Computed properties of CrFeNiZn (P4mm)

The starting structure is that of MnZn (Pm-3m), with Mn replaced by equal parts of Cr and Fe and half of the Zn replaced by Ni in one ordered arrangement.

Method
Structure relaxed by PBEsol in the program GPAW. Also run on that structure: r2SCAN (VASP). Relaxed separately: optB86b-vdW (VASP).

Computing times, on virtual CPUs of a shared server
Method | k-points | One run
PBEsol (GPAW) | 13×13×7 | 2.5 min on 8 CPUs
optB86b-vdW (VASP) | 13×13×7 | not given
r2SCAN (VASP) | 13×13×7 | not given
One run is the wall time to compute the 4-atom cell from scratch, at fixed geometry with those k-points, plus any analysis of its bands, orbitals and charges, which differs between methods.

A machine-learned potential finds that this structure, once disturbed, distorts and gains at least 98 meV per atom. The density of states is a broadened average over interpolated bands, and can be 20% or more from the value at the Fermi level itself. The Fermi velocity is from interpolated bands, which at times puts it 10 to 20% too low. Bulk CrFeNiZn was computed with parallel spins. At its relaxed geometry under PBEsol, the lower of two antiparallel starts ends about 30 meV per magnetic atom higher, and no other order was tried.

Structure
The crystal is tetragonal (P4mm). Its primitive cell in JSON:
{"lattice_angstrom": [[2.886, 0.0, 0.0], [0.0, 2.886, 0.0], [0.0, 0.0, 5.8414]], "species": ["Cr", "Fe", "Ni", "Zn"], "fractional": [[0.0, 0.0, 0.0172], [0.0, 0.0, 0.4885], [0.5, 0.5, 0.2516], [0.5, 0.5, 0.7427]]}

Properties
Property | PBEsol | r2SCAN | optB86b-vdW
Formation energy (eV/atom) | n/a | n/a | 0.253
Spin moment per atom (μB) | 1.49 | 1.77 | 1.51
Volume per atom (Å³) | 12.16 | n/a | 12.39
Density of states at E_F (states/eV per atom) | 1.37 | 0.67 | 1.38
Mean Fermi velocity (10⁵ m/s) | 1.7 | 2.8 | 1.7

It has no band gap in PBEsol, and the states at the Fermi level are mainly Cr d, Fe d and Ni d. The machine-learned potential MACE-MPA-0 has no result, as it relaxes the crystal to another structure.